Relaxed structures: Lu3Ru2Al

Biaxial strain was applied to Lu3Ru2Al in the (001) plane. Positive strain is tensile. The atoms and the rest of the lattice relaxed, so that the only stress is the imposed one.

Lu3Ru2Al (P4/mmm), -1.2% biaxial strain in the (001) plane, relaxed in r2SCAN (VASP):
{"group": "P4/mmm", "cell": {"a": 3.342, "c": 10.377}, "sites": [["Al", "1d", 0.5, 0.5, 0.5], ["Lu", "1a", 0, 0, 0], ["Lu", "2g", 0, 0, 0.3125], ["Ru", "2h", 0.5, 0.5, 0.1635]]}

Lu3Ru2Al (P4/mmm), -1.2% biaxial strain in the (001) plane, relaxed in PBEsol (GPAW):
{"group": "P4/mmm", "cell": {"a": 3.311, "c": 10.287}, "sites": [["Al", "1d", 0.5, 0.5, 0.5], ["Lu", "1a", 0, 0, 0], ["Lu", "2g", 0, 0, 0.3123], ["Ru", "2h", 0.5, 0.5, 0.1637]]}

Lu3Ru2Al (P4/mmm), -2.4% biaxial strain in the (001) plane, relaxed in r2SCAN (VASP):
{"group": "P4/mmm", "cell": {"a": 3.301, "c": 10.514}, "sites": [["Al", "1d", 0.5, 0.5, 0.5], ["Lu", "1a", 0, 0, 0], ["Lu", "2g", 0, 0, 0.3115], ["Ru", "2h", 0.5, 0.5, 0.1621]]}

Lu3Ru2Al (P4/mmm), -2.4% biaxial strain in the (001) plane, relaxed in PBEsol (GPAW):
{"group": "P4/mmm", "cell": {"a": 3.271, "c": 10.444}, "sites": [["Al", "1d", 0.5, 0.5, 0.5], ["Lu", "1a", 0, 0, 0], ["Lu", "2g", 0, 0, 0.3109], ["Ru", "2h", 0.5, 0.5, 0.162]]}

Lu3Ru2Al (P4/mmm), -3.6% biaxial strain in the (001) plane, relaxed in r2SCAN (VASP):
{"group": "P4/mmm", "cell": {"a": 3.261, "c": 10.66}, "sites": [["Al", "1d", 0.5, 0.5, 0.5], ["Lu", "1a", 0, 0, 0], ["Lu", "2g", 0, 0, 0.311], ["Ru", "2h", 0.5, 0.5, 0.1611]]}

Lu3Ru2Al (P4/mmm), -3.6% biaxial strain in the (001) plane, relaxed in PBEsol (GPAW):
{"group": "P4/mmm", "cell": {"a": 3.231, "c": 10.603}, "sites": [["Al", "1d", 0.5, 0.5, 0.5], ["Lu", "1a", 0, 0, 0], ["Lu", "2g", 0, 0, 0.31], ["Ru", "2h", 0.5, 0.5, 0.1606]]}

Lu3Ru2Al (P4/mmm), -3.6% biaxial strain in the (001) plane, other dimensions held, relaxed in r2SCAN (VASP):
{"group": "P4/mmm", "cell": {"a": 3.261, "c": 10.218}, "sites": [["Al", "1d", 0.5, 0.5, 0.5], ["Lu", "1a", 0, 0, 0], ["Lu", "2g", 0, 0, 0.3159], ["Ru", "2h", 0.5, 0.5, 0.1641]]}

Lu3Ru2Al (P4/mmm), -3.6% biaxial strain in the (001) plane, other dimensions held, relaxed in PBEsol (GPAW):
{"group": "P4/mmm", "cell": {"a": 3.231, "c": 10.132}, "sites": [["Al", "1d", 0.5, 0.5, 0.5], ["Lu", "1a", 0, 0, 0], ["Lu", "2g", 0, 0, 0.3158], ["Ru", "2h", 0.5, 0.5, 0.1642]]}
